Relaxed structures from a DFT study of vanadium (V, which isn't a vacancy) on Si's site in Si3N4 (P63/m)

They can include metastable forms and reference structures, such as a clean host or a free molecule. Learned potentials proposed many of the starting structures, and made any amorphous part.

A periodic cell (N96Si71V, charge -1, atomic moments summing to 1.8 μB), relaxed in r2SCAN:
168
Lattice="0 13.1731 0 11.4083 6.5866 0 -3.8028 6.5866 -11.6244" pbc="T T T"
N -2.358 8.528 -10.898
N 1.021 10.981 -10.898
N 3.8 10.979 -10.895
Si -2.179 11.711 -10.901
Si 5.389 11.669 -10.898
Si 2.413 12.01 -10.899
N -2.323 13.441 -10.903
N 5.191 13.386 -10.9
N 1.343 15.127 -10.903
Si -0.221 15.863 -10.905
V 7.279 15.921 -10.899
N 4.863 17.537 -10.898
N -2.789 17.603 -10.898
N 0.001 17.574 -10.9
N 7.634 17.772 -10.896
Si 1.596 18.24 -10.896
Si -1.38 18.622 -10.898
Si 6.209 18.661 -10.895
N 1.409 19.964 -10.892
N 5.187 21.753 -10.893
Si 3.595 22.436 -10.891
Si -1.594 8.107 -9.45
Si 2.184 14.681 -9.453
N 3.763 15.353 -9.451
N -1.395 6.375 -9.432
N 2.793 8.748 -9.442
N 0.012 8.78 -9.419
Si 0.209 10.492 -9.443
N -1.358 11.227 -9.446
N 6.224 11.215 -9.439
N 2.373 12.957 -9.446
Si 5.148 14.31 -9.41
Si -2.414 14.354 -9.448
N -1.025 15.384 -9.443
Si 4.022 17.059 -9.443
N 2.44 17.79 -9.449
N 6.146 19.58 -9.426
Si 1.382 20.913 -9.439
Si 6.012 21.3 -9.435
N 7.605 21.972 -9.441
Si 7.812 23.691 -9.444
N 6.497 15.286 -9.251
Si -1.377 5.432 -7.987
N -2.416 8.563 -7.975
Si 3.587 9.252 -7.987
N 1.02 10.991 -7.989
N 3.79 10.961 -7.99
Si 5.377 11.64 -7.98
Si -2.22 11.652 -8.003
Si 2.418 12.011 -7.991
N 5.137 13.342 -7.956
N -2.401 13.383 -8.008
N 1.364 15.134 -7.996
Si -0.208 15.858 -7.998
N 0.008 17.569 -7.986
N 4.812 17.584 -7.987
N 7.599 17.554 -7.976
Si 1.602 18.237 -7.993
Si 6.218 18.599 -7.992
N 1.418 19.96 -7.987
N 5.181 21.748 -7.98
N 8.621 24.178 -7.986
Si 7.385 15.819 -7.942
N -1.024 15.347 -6.561
Si 8.984 20.911 -6.553
N -1.405 6.379 -6.531
Si 1.38 7.735 -6.535
Si -1.589 8.105 -6.533
N 2.784 8.75 -6.535
N 0.004 8.779 -6.526
Si 0.205 10.496 -6.542
Si 7.814 10.499 -6.536
N -1.378 11.203 -6.546
N 6.226 11.196 -6.53
N 2.382 12.962 -6.54
Si 5.182 14.317 -6.526
Si 2.212 14.687 -6.548
N 6.591 15.325 -6.478
N 3.802 15.363 -6.541
Si 4.012 17.078 -6.538
N 2.428 17.785 -6.536
N 6.19 19.551 -6.537
Si 6.015 21.276 -6.535
N 7.606 21.955 -6.539
N -0.001 4.385 -5.092
Si 1.59 5.06 -5.084
Si -1.382 5.427 -5.082
N 1.409 6.786 -5.082
N 5.176 8.554 -5.085
Si 3.591 9.256 -5.087
N 1.014 10.996 -5.089
N 3.799 10.972 -5.09
N 8.62 10.998 -5.083
Si 5.39 11.649 -5.078
Si 2.417 12.014 -5.089
N 5.203 13.369 -5.07
N 1.381 15.142 -5.099
N 8.989 15.144 -5.074
Si -0.206 15.839 -5.117
Si 7.4 15.837 -5.054
N 4.818 17.579 -5.086
N 7.602 17.557 -5.074
Si 9.192 18.237 -5.095
Si 6.22 18.598 -5.086
N 9.004 19.959 -5.106
N -1.016 15.327 -3.694
N 2.427 4.616 -3.63
N 6.184 6.375 -3.635
Si 1.38 7.738 -3.631
Si 6.011 8.099 -3.632
N 0.003 8.782 -3.629
N 2.78 8.762 -3.637
N 7.601 8.777 -3.639
Si 0.208 10.499 -3.635
Si 7.814 10.492 -3.631
N 6.229 11.195 -3.63
N 2.395 12.965 -3.642
N 9.996 12.964 -3.63
Si 5.184 14.32 -3.622
Si 2.213 14.692 -3.64
Si 9.821 14.69 -3.627
N 6.589 15.333 -3.61
N 3.807 15.364 -3.642
Si 4.01 17.081 -3.633
N 10.031 17.785 -3.641
Si 8.983 20.905 -3.648
Si -0.221 2.648 -2.229
N -0.006 4.382 -2.193
Si 1.584 5.065 -2.174
Si 6.22 5.425 -2.183
N 1.406 6.797 -2.176
N 5.164 8.547 -2.186
Si 3.592 9.271 -2.192
N 1.016 11.004 -2.185
N 3.81 10.982 -2.192
N 8.615 10.999 -2.183
Si 5.404 11.652 -2.173
Si 2.425 12.019 -2.186
Si 10.022 12.013 -2.175
N 5.219 13.373 -2.171
N 1.386 15.147 -2.196
N 8.986 15.162 -2.182
Si 7.392 15.838 -2.166
N 7.593 17.548 -2.175
N 4.822 17.577 -2.185
Si 9.18 18.226 -2.192
N 8.939 19.928 -2.219
N 10.297 8.702 -0.922
Si 8.95 7.723 -0.766
N 3.814 15.367 -0.75
Si 4.013 3.905 -0.73
N 2.446 4.64 -0.731
N 6.175 6.37 -0.728
Si 1.389 7.767 -0.734
Si 5.986 8.094 -0.727
N 0 8.799 -0.728
N 2.779 8.798 -0.743
N 7.564 8.767 -0.727
Si 0.207 10.517 -0.728
Si 7.825 10.472 -0.728
N 6.242 11.202 -0.719
N 2.408 12.961 -0.741
N 9.95 12.993 -0.74
Si 5.184 14.327 -0.721
Si 2.209 14.693 -0.721
Si 9.816 14.713 -0.728
N 6.596 15.334 -0.714
N 10.027 17.802 -0.732

A periodic cell (N96Si71V, charge -2, atomic moments summing to 2.5 μB), relaxed in r2SCAN:
168
Lattice="0 13.1731 0 11.4083 6.5866 0 -3.8028 6.5866 -11.6244" pbc="T T T"
N -2.349 8.497 -10.9
N 1.023 10.976 -10.901
N 3.798 10.98 -10.896
Si -2.205 11.706 -10.901
Si 5.386 11.677 -10.901
Si 2.409 12.009 -10.902
N 5.18 13.39 -10.904
N -2.297 13.454 -10.907
N 1.33 15.123 -10.906
Si -0.226 15.872 -10.907
V 7.206 15.864 -10.905
N 4.864 17.532 -10.9
N -2.792 17.609 -10.901
N 0.001 17.58 -10.904
N 7.636 17.798 -10.893
Si 1.597 18.244 -10.897
Si -1.381 18.632 -10.9
Si 6.229 18.652 -10.897
N 1.408 19.967 -10.893
N 5.188 21.763 -10.893
Si 3.595 22.438 -10.89
Si -1.603 8.112 -9.459
Si -2.411 14.355 -9.453
Si 2.175 14.68 -9.458
N 3.746 15.352 -9.456
N 2.44 17.791 -9.451
N -1.388 6.373 -9.427
N 0.014 8.78 -9.413
Si 0.205 10.491 -9.445
N -1.351 11.231 -9.448
N 6.221 11.219 -9.441
N 2.363 12.955 -9.449
Si 5.136 14.31 -9.4
N -1.03 15.398 -9.446
Si 4.026 17.054 -9.447
N 6.122 19.586 -9.426
Si 1.378 20.915 -9.438
Si 6.011 21.301 -9.437
N 2.796 21.917 -9.442
N 7.605 21.975 -9.444
Si 7.81 23.694 -9.446
N 6.448 15.28 -9.171
Si -1.375 5.435 -7.987
N -2.41 8.567 -7.973
Si 3.586 9.25 -7.989
N 1.02 10.988 -7.989
N 3.786 10.957 -7.993
Si 5.372 11.639 -7.98
Si -2.226 11.653 -8.017
Si 2.415 12.011 -7.993
N -2.406 13.387 -8.013
N 1.363 15.134 -7.997
Si 7.387 15.83 -7.952
Si -0.207 15.863 -8.005
N 0.011 17.572 -7.986
N 4.804 17.593 -7.99
N 7.594 17.568 -7.956
Si 1.605 18.238 -7.994
Si 6.214 18.603 -7.997
N 1.42 19.961 -7.985
N 5.183 21.757 -7.98
N 8.62 24.18 -7.988
N 5.105 13.329 -7.946
N -1.38 11.209 -6.553
Si 2.221 14.69 -6.554
N -1.022 15.35 -6.572
Si 8.987 20.913 -6.558
N -1.404 6.381 -6.53
Si 1.378 7.738 -6.535
Si -1.591 8.109 -6.536
N 2.786 8.749 -6.535
N 0.005 8.781 -6.522
Si 0.201 10.499 -6.544
Si 7.816 10.502 -6.537
N 6.227 11.196 -6.532
N 2.378 12.963 -6.543
Si 5.197 14.325 -6.533
N 6.605 15.328 -6.46
N 3.811 15.368 -6.548
Si 4.016 17.082 -6.542
N 2.43 17.788 -6.535
N 6.184 19.556 -6.536
Si 6.016 21.28 -6.537
N 7.606 21.958 -6.542
N 0.001 4.387 -5.101
Si 1.591 5.063 -5.082
Si -1.378 5.43 -5.082
N 1.41 6.79 -5.081
N 5.18 8.56 -5.085
Si 3.594 9.258 -5.09
N 1.015 10.998 -5.091
N 3.799 10.974 -5.095
N 8.621 11.005 -5.086
Si 5.391 11.653 -5.081
Si 2.417 12.017 -5.092
N 5.206 13.372 -5.071
N 1.389 15.149 -5.11
N 8.998 15.151 -5.07
Si -0.203 15.84 -5.128
N 4.817 17.583 -5.087
N 7.603 17.563 -5.066
Si 9.193 18.242 -5.1
Si 6.219 18.601 -5.088
N 9.003 19.963 -5.111
Si 7.406 15.841 -5.047
N -1.002 15.332 -3.714
Si 8.998 20.916 -3.651
N 2.429 4.622 -3.631
N 6.178 6.379 -3.638
Si 1.381 7.741 -3.63
Si 6.017 8.103 -3.633
N 0.006 8.785 -3.627
N 2.78 8.767 -3.641
N 7.606 8.784 -3.64
Si 0.208 10.503 -3.638
Si 7.816 10.499 -3.632
N 6.227 11.196 -3.632
N 2.396 12.969 -3.646
N 9.993 12.97 -3.632
Si 5.186 14.325 -3.626
Si 2.211 14.697 -3.644
Si 9.823 14.694 -3.625
N 6.594 15.333 -3.605
N 3.809 15.365 -3.648
Si 4.009 17.082 -3.633
N 10.032 17.79 -3.645
Si -0.217 2.659 -2.223
N -0.007 4.397 -2.214
Si 1.582 5.066 -2.167
Si 6.218 5.425 -2.186
N 1.411 6.802 -2.175
N 5.16 8.547 -2.19
Si 3.592 9.276 -2.195
N 1.016 11.008 -2.188
N 3.813 10.984 -2.2
N 8.607 11.011 -2.185
Si 5.406 11.655 -2.173
Si 2.427 12.022 -2.19
Si 10.02 12.018 -2.172
N 5.221 13.375 -2.175
N 1.391 15.151 -2.203
N 8.989 15.171 -2.182
Si 7.391 15.835 -2.162
N 7.587 17.544 -2.172
N 4.822 17.576 -2.187
Si 9.171 18.226 -2.198
N 8.905 19.918 -2.238
N 10.24 8.703 -1.01
Si 8.936 7.723 -0.783
N 3.817 15.367 -0.758
Si 4.008 3.905 -0.732
N 2.45 4.646 -0.731
N 6.166 6.369 -0.731
Si 1.392 7.771 -0.732
Si 5.976 8.093 -0.729
N 0 8.803 -0.728
N 2.775 8.813 -0.747
N 7.546 8.766 -0.73
Si 0.203 10.521 -0.73
Si 7.828 10.467 -0.729
N 6.242 11.203 -0.72
N 2.415 12.96 -0.749
N 9.926 13 -0.742
Si 5.18 14.328 -0.724
Si 2.201 14.699 -0.716
Si 9.815 14.715 -0.727
N 6.598 15.33 -0.711
N 10.024 17.807 -0.738

A periodic cell (N96Si71V, atomic moments summing to 0.9 μB), relaxed in r2SCAN:
168
Lattice="0 13.1731 0 11.4083 6.5866 0 -3.8028 6.5866 -11.6244" pbc="T T T"
N -2.387 8.506 -10.899
N 1.013 10.991 -10.899
N 3.8 10.981 -10.896
Si -2.195 11.687 -10.899
Si 5.392 11.66 -10.897
Si 2.413 12.012 -10.9
N -2.363 13.411 -10.901
N 5.216 13.39 -10.898
N 1.357 15.136 -10.901
Si -0.219 15.856 -10.904
V 7.305 15.851 -10.898
N -2.792 17.594 -10.898
N -0.001 17.569 -10.899
N 4.836 17.557 -10.897
N 7.601 17.673 -10.897
Si 1.589 18.244 -10.895
Si -1.384 18.609 -10.898
Si 6.193 18.647 -10.896
N 1.407 19.968 -10.894
N 5.178 21.741 -10.893
Si 3.59 22.437 -10.891
Si 2.192 14.685 -9.451
N -1.404 6.37 -9.435
Si -1.587 8.093 -9.435
N 0.001 8.781 -9.431
N 2.785 8.758 -9.441
Si 0.204 10.496 -9.445
N -1.376 11.212 -9.447
N 6.225 11.209 -9.441
N 2.385 12.962 -9.448
Si -2.42 14.343 -9.446
Si 5.143 14.309 -9.417
N -1.022 15.364 -9.449
N 3.779 15.364 -9.448
Si 4.007 17.077 -9.441
N 2.429 17.793 -9.445
N 6.161 19.57 -9.433
Si 1.381 20.915 -9.44
Si 6.009 21.295 -9.437
N 7.603 21.963 -9.443
Si 7.812 23.68 -9.443
N 6.523 15.33 -9.305
Si -1.381 5.426 -7.985
N -2.428 8.552 -7.979
Si 3.587 9.255 -7.987
N 1.012 10.995 -7.992
N 3.792 10.968 -7.992
Si 5.383 11.641 -7.984
Si -2.215 11.658 -7.995
Si 2.415 12.013 -7.994
N -2.399 13.382 -8.001
N 5.175 13.357 -7.969
N 1.369 15.138 -7.996
Si -0.21 15.85 -8.001
N 0.003 17.563 -7.988
N 4.814 17.581 -7.991
N 7.6 17.568 -7.982
Si 1.593 18.242 -7.99
Si 6.214 18.605 -7.989
N 1.412 19.965 -7.988
N 5.176 21.739 -7.983
N 8.621 24.172 -7.988
Si 7.397 15.849 -7.931
N -1.021 15.347 -6.558
N -1.41 6.376 -6.533
Si 1.379 7.74 -6.535
Si -1.592 8.101 -6.529
N -0.002 8.779 -6.532
N 2.782 8.756 -6.535
Si 0.205 10.496 -6.54
Si 7.812 10.497 -6.537
N -1.379 11.203 -6.543
N 6.226 11.197 -6.534
N 2.387 12.962 -6.543
Si 5.183 14.322 -6.525
Si 2.213 14.686 -6.548
N 6.588 15.339 -6.491
N 3.804 15.365 -6.543
Si 4.011 17.081 -6.536
N 2.427 17.788 -6.537
N 6.188 19.552 -6.536
Si 8.984 20.915 -6.548
Si 6.011 21.278 -6.534
N 7.603 21.953 -6.539
N -0.002 4.387 -5.091
Si 1.589 5.065 -5.086
Si -1.384 5.427 -5.082
N 1.407 6.789 -5.083
N 5.176 8.554 -5.082
Si 3.591 9.257 -5.086
N 1.013 10.995 -5.088
N 3.799 10.973 -5.088
N 8.621 10.995 -5.085
Si 5.39 11.649 -5.081
Si 2.417 12.013 -5.091
N 5.208 13.372 -5.073
N 1.378 15.141 -5.099
N 8.982 15.141 -5.075
Si -0.208 15.843 -5.114
Si 7.397 15.843 -5.056
N 4.817 17.581 -5.084
N 7.602 17.56 -5.076
Si 9.193 18.237 -5.09
Si 6.219 18.6 -5.084
N 9.01 19.96 -5.1
N -1.019 15.341 -3.68
N 2.424 4.617 -3.632
N 6.189 6.376 -3.633
Si 1.38 7.741 -3.633
Si 6.012 8.101 -3.631
N -0.001 8.78 -3.629
N 2.781 8.762 -3.635
N 7.603 8.779 -3.633
Si 0.206 10.497 -3.635
Si 7.813 10.495 -3.633
N 6.228 11.2 -3.629
N 2.393 12.963 -3.64
N 9.993 12.966 -3.63
Si 5.182 14.325 -3.625
Si 2.211 14.687 -3.644
Si 9.817 14.691 -3.626
N 6.586 15.341 -3.613
N 3.801 15.366 -3.638
Si 4.008 17.082 -3.632
N 10.029 17.785 -3.637
Si 8.984 20.91 -3.649
Si -0.209 2.676 -2.241
N -0.006 4.395 -2.187
Si 1.588 5.072 -2.18
Si 6.219 5.427 -2.181
N 1.404 6.796 -2.178
N 5.17 8.551 -2.183
Si 3.591 9.264 -2.187
N 1.015 10.999 -2.184
N 3.805 10.977 -2.187
N 8.616 10.994 -2.179
Si 5.395 11.654 -2.177
Si 2.422 12.013 -2.187
Si 10.015 12.018 -2.178
N 5.213 13.377 -2.173
N 1.375 15.14 -2.195
N 8.98 15.153 -2.178
Si 7.391 15.842 -2.167
N 4.816 17.582 -2.181
N 7.596 17.555 -2.174
Si 9.186 18.229 -2.187
N 8.978 19.945 -2.204
N 10.324 8.746 -0.866
Si 8.945 7.723 -0.755
Si 4.007 3.91 -0.729
N 2.427 4.626 -0.727
N 6.188 6.376 -0.727
Si 1.384 7.757 -0.731
Si 5.993 8.099 -0.728
N -0.002 8.79 -0.727
N 2.781 8.778 -0.736
N 7.58 8.777 -0.727
Si 0.206 10.508 -0.729
Si 7.809 10.49 -0.729
N 6.231 11.206 -0.721
N 2.399 12.957 -0.738
N 9.964 12.983 -0.734
Si 5.183 14.328 -0.723
Si 2.215 14.68 -0.739
Si 9.813 14.708 -0.725
N 6.588 15.345 -0.715
N 3.804 15.368 -0.739
N 10.027 17.796 -0.729

A periodic cell (N48Si35V, charge +1), relaxed in HSE06:
84
Lattice="3.8028 -6.5866 5.8122 -7.6055 0 5.8122 -3.8028 -6.5866 -5.8122" pbc="T T T"
N -2.776 -8.772 -2.175
N -6.203 -6.391 -2.168
N -2.427 -4.615 -2.169
N -1.044 -11.006 -0.79
Si -3.593 -9.266 -0.729
N -5.168 -8.554 -0.723
N -9.019 -6.792 -0.729
N -1.416 -6.789 -0.726
Si -6.219 -5.436 -0.716
Si -1.585 -5.059 -0.713
N -4.82 -4.411 -0.704
N -1.371 -1.97 -0.729
V -0.25 -10.516 0.727
N -7.602 -8.778 0.726
N -2.758 -8.796 0.728
N 0.016 -8.749 0.724
Si -6.011 -8.105 0.726
Si -8.983 -7.742 0.725
Si -1.406 -7.715 0.728
N -6.197 -6.382 0.732
N -2.424 -4.612 0.734
Si -4.009 -3.909 0.743
N -3.795 -2.194 0.724
Si -2.202 -1.528 0.728
Si -2.471 -12.048 2.197
Si -5.405 -11.657 2.165
N -3.814 -10.979 2.178
N -1.045 -11.009 2.243
Si -3.595 -9.264 2.184
N -5.171 -8.552 2.178
N -9.024 -6.791 2.181
N -1.412 -6.79 2.182
Si -6.217 -5.433 2.181
Si 1.385 -5.424 2.172
Si -9.173 -5.074 2.213
Si -1.588 -5.059 2.185
N -7.6 -4.389 2.179
N -4.822 -4.408 2.183
N 0.004 -4.391 2.183
Si -7.383 -2.673 2.18
Si 0.217 -2.675 2.179
N -1.367 -1.968 2.182
N -6.235 -11.203 3.623
Si -7.805 -10.48 3.582
N -7.601 -8.774 3.637
N -2.776 -8.769 3.63
N 0.002 -8.782 3.624
Si -6.006 -8.097 3.63
Si 1.599 -8.114 3.629
Si -8.99 -7.741 3.634
Si -1.38 -7.74 3.634
N -6.196 -6.378 3.633
N 1.406 -6.391 3.618
N -2.429 -4.614 3.632
Si -4.014 -3.91 3.63
N -6.583 -2.171 3.632
N -3.798 -2.197 3.632
Si -2.207 -1.53 3.636
Si -5.178 -1.158 3.628
Si -0.199 -10.488 3.683
Si -5.371 -11.663 5.051
N -3.797 -10.976 5.083
Si -3.582 -9.26 5.085
N -5.171 -8.56 5.081
N -1.399 -6.791 5.085
Si 1.333 -5.46 5.067
Si -6.22 -5.423 5.08
Si -1.603 -5.068 5.082
N -7.603 -4.388 5.086
N -4.823 -4.404 5.076
N -0.009 -4.394 5.088
Si -7.388 -2.672 5.085
N -6.218 -11.211 6.538
N -2.78 -8.76 6.537
Si -5.968 -8.079 6.535
Si -1.374 -7.744 6.537
N -6.18 -6.371 6.533
N 1.426 -6.377 6.538
N -2.435 -4.617 6.532
Si -4.016 -3.906 6.519
N -6.583 -2.172 6.538
N -5.173 -8.564 7.988
N -1.398 -6.791 7.988
N -4.821 -4.403 7.97

A periodic cell (N48Si35V, net moment 1 μB), relaxed in HSE06:
84
Lattice="3.8028 -6.5866 5.8122 -7.6055 0 5.8122 -3.8028 -6.5866 -5.8122" pbc="T T T"
N -2.773 -8.765 -2.178
N -6.214 -6.405 -2.162
N -2.413 -4.606 -2.179
N -1.065 -11.012 -0.843
Si -3.58 -9.274 -0.729
N -5.16 -8.559 -0.722
N -8.999 -6.802 -0.737
N -1.426 -6.779 -0.73
Si -6.213 -5.439 -0.718
Si -1.58 -5.053 -0.728
N -4.805 -4.426 -0.688
N -1.365 -1.966 -0.733
V -0.283 -10.495 0.727
N -7.592 -8.782 0.719
N -2.752 -8.796 0.728
N 0.008 -8.694 0.728
Si -6.002 -8.109 0.728
Si -8.972 -7.738 0.725
Si -1.392 -7.708 0.727
N -6.188 -6.386 0.734
N -2.407 -4.605 0.732
Si -3.997 -3.913 0.745
N -3.79 -2.196 0.727
Si -2.197 -1.52 0.725
Si -2.448 -12.039 2.203
Si -5.399 -11.661 2.173
N -3.812 -10.986 2.173
Si -3.583 -9.274 2.184
N -5.162 -8.556 2.179
N -9 -6.801 2.188
N -1.43 -6.78 2.186
Si -6.213 -5.435 2.183
Si 1.397 -5.426 2.171
Si -9.179 -5.077 2.18
Si -1.578 -5.055 2.186
N -7.589 -4.394 2.19
N -4.808 -4.419 2.185
N 0.015 -4.388 2.183
Si -7.383 -2.68 2.18
Si 0.225 -2.672 2.178
N -1.361 -1.967 2.181
N -1.065 -11.019 2.295
N -6.224 -11.209 3.627
Si -7.804 -10.495 3.586
N -7.59 -8.781 3.631
N -2.775 -8.767 3.632
N 0.003 -8.789 3.638
Si -5.999 -8.106 3.634
Si 1.595 -8.118 3.622
Si -8.976 -7.744 3.637
Si -1.376 -7.744 3.63
N -6.185 -6.382 3.635
N 1.388 -6.401 3.61
N -2.418 -4.609 3.635
Si -4.003 -3.913 3.628
N -6.575 -2.174 3.629
N -3.791 -2.205 3.623
Si -2.202 -1.534 3.638
Si -5.168 -1.161 3.627
Si -0.202 -10.504 3.68
Si -5.376 -11.666 5.08
N -3.786 -10.982 5.074
Si -3.581 -9.269 5.085
N -5.163 -8.555 5.086
N -1.404 -6.796 5.084
Si 1.357 -5.45 5.059
Si -6.211 -5.423 5.08
Si -1.595 -5.072 5.085
N -7.593 -4.386 5.088
N -4.813 -4.403 5.07
N -0.008 -4.399 5.087
Si -7.383 -2.67 5.083
N -6.187 -11.247 6.536
N -2.774 -8.768 6.538
Si -5.989 -8.082 6.535
Si -1.372 -7.748 6.535
N -6.157 -6.359 6.53
N 1.43 -6.375 6.536
N -2.429 -4.624 6.533
Si -4.007 -3.909 6.516
N -6.577 -2.168 6.537
N -5.164 -8.557 7.985
N -1.399 -6.797 7.985
N -4.81 -4.404 7.957

A periodic cell (N48Si35V, charge -1, net moment 2 μB), relaxed in HSE06:
84
Lattice="3.8028 -6.5866 5.8122 -7.6055 0 5.8122 -3.8028 -6.5866 -5.8122" pbc="T T T"
N -2.782 -8.754 -2.18
N -2.405 -4.588 -2.178
N -6.258 -6.424 -2.146
Si -4.025 -3.951 -2.14
N -1.103 -11.057 -0.906
Si -3.571 -9.289 -0.73
N -5.155 -8.56 -0.716
N -9.004 -6.799 -0.737
N -1.453 -6.764 -0.735
Si -6.219 -5.442 -0.719
Si -1.583 -5.041 -0.733
N -4.799 -4.447 -0.671
N -1.372 -1.961 -0.734
V -0.318 -10.426 0.728
N -7.596 -8.778 0.714
N -2.728 -8.816 0.727
N 0.032 -8.59 0.732
Si -6.003 -8.11 0.732
Si -8.976 -7.726 0.727
Si -1.382 -7.688 0.728
N -6.197 -6.389 0.738
N -2.403 -4.591 0.735
Si -4.001 -3.919 0.749
N -3.797 -2.201 0.731
Si -2.209 -1.513 0.724
Si -2.45 -12.044 2.214
Si -5.409 -11.661 2.176
N -3.827 -10.993 2.166
Si -3.573 -9.29 2.184
N -5.155 -8.555 2.179
N -8.998 -6.796 2.192
N -1.465 -6.768 2.193
Si -6.219 -5.437 2.186
Si 1.398 -5.419 2.175
Si -9.192 -5.062 2.165
Si -1.581 -5.047 2.191
N -7.584 -4.394 2.205
N -4.807 -4.427 2.189
N 0.012 -4.381 2.183
Si -7.387 -2.683 2.182
Si 0.221 -2.665 2.179
N -1.367 -1.964 2.18
N -1.095 -11.075 2.357
N -6.223 -11.202 3.624
Si -7.823 -10.516 3.597
N -7.595 -8.788 3.63
N -2.782 -8.767 3.634
N -0.013 -8.81 3.642
Si -6.003 -8.113 3.637
Si 1.575 -8.129 3.614
Si -1.38 -7.75 3.626
Si -8.976 -7.742 3.64
N -6.188 -6.384 3.638
N 1.336 -6.419 3.592
N -2.422 -4.6 3.638
Si -4.006 -3.91 3.626
N -6.575 -2.173 3.631
N -3.796 -2.206 3.62
Si -2.206 -1.537 3.644
Si -5.169 -1.156 3.63
Si 1.354 -5.456 5.046
Si -5.39 -11.653 5.095
N -3.784 -10.983 5.065
Si -3.582 -9.274 5.085
N -5.151 -8.541 5.084
N -1.422 -6.802 5.083
Si -6.21 -5.415 5.08
Si -1.603 -5.076 5.087
N -7.592 -4.379 5.092
N -4.817 -4.391 5.062
N -0.025 -4.407 5.086
Si -7.389 -2.661 5.082
N -6.161 -11.226 6.536
N -2.773 -8.774 6.54
Si -5.982 -8.056 6.534
Si -1.376 -7.75 6.535
N 1.395 -6.382 6.535
N -6.121 -6.329 6.528
N -2.44 -4.628 6.532
Si -4.012 -3.905 6.513
N -6.583 -2.16 6.537
N -4.813 -4.396 7.946
N -5.155 -8.542 7.987
N -1.416 -6.8 7.985

A periodic cell (N48Si35V, charge -2, net moment 3 μB), relaxed in HSE06:
84
Lattice="3.8028 -6.5866 5.8122 -7.6055 0 5.8122 -3.8028 -6.5866 -5.8122" pbc="T T T"
N -2.787 -8.745 -2.178
N -2.39 -4.577 -2.174
N -6.285 -6.44 -2.138
Si -4.017 -3.949 -2.147
N -1.161 -11.063 -0.995
Si -3.565 -9.297 -0.726
N -5.152 -8.563 -0.715
N -8.996 -6.803 -0.745
N -1.469 -6.76 -0.733
Si -6.204 -5.438 -0.726
Si -1.58 -5.041 -0.732
N -4.78 -4.454 -0.654
N -1.369 -1.954 -0.74
V -0.371 -10.488 0.722
N -7.591 -8.771 0.704
N -2.731 -8.817 0.728
N 0.036 -8.554 0.74
Si -5.998 -8.105 0.733
Si -8.972 -7.717 0.727
Si -1.365 -7.696 0.731
N -6.191 -6.385 0.74
N -2.387 -4.578 0.74
N -3.794 -2.2 0.736
Si -2.206 -1.511 0.72
Si -3.989 -3.919 0.752
Si -2.462 -12.046 2.223
Si -5.418 -11.663 2.176
N -3.842 -10.997 2.16
Si -3.573 -9.295 2.183
N -5.155 -8.553 2.181
N -8.989 -6.799 2.198
N -1.489 -6.763 2.197
Si -6.215 -5.437 2.188
Si 1.419 -5.412 2.179
Si -9.192 -5.06 2.16
Si -1.572 -5.047 2.193
N -7.575 -4.395 2.212
N -4.799 -4.431 2.189
N 0.021 -4.378 2.187
Si -7.387 -2.684 2.18
Si 0.226 -2.662 2.181
N -1.364 -1.96 2.181
N -1.137 -11.096 2.441
N -6.22 -11.205 3.622
Si -7.818 -10.504 3.609
N -7.592 -8.775 3.618
N -2.785 -8.763 3.632
Si -6.002 -8.112 3.647
Si 1.566 -8.134 3.6
Si -1.38 -7.751 3.622
Si -8.974 -7.739 3.646
N -6.18 -6.38 3.643
N 1.308 -6.432 3.579
N -2.42 -4.597 3.638
Si -4.004 -3.913 3.622
N -6.57 -2.175 3.63
N -3.795 -2.214 3.61
Si -2.208 -1.541 3.647
Si -5.164 -1.158 3.629
N -0.017 -8.806 3.665
Si 1.339 -5.459 5.032
Si -5.387 -11.65 5.099
N -3.771 -10.984 5.056
Si -3.584 -9.275 5.082
N -5.144 -8.536 5.088
N -1.432 -6.803 5.084
Si -6.202 -5.413 5.085
Si -1.611 -5.078 5.089
N -7.587 -4.376 5.097
N -4.814 -4.382 5.055
N -0.041 -4.41 5.087
Si -7.387 -2.657 5.082
N -6.133 -11.261 6.535
N -2.769 -8.781 6.538
Si -6.004 -8.058 6.536
Si -1.377 -7.754 6.533
N 1.385 -6.385 6.533
N -6.091 -6.316 6.53
N -2.447 -4.63 6.529
Si -4.012 -3.897 6.508
N -6.582 -2.151 6.537
N -4.802 -4.38 7.934
N -5.145 -8.54 7.985
N -1.42 -6.805 7.981
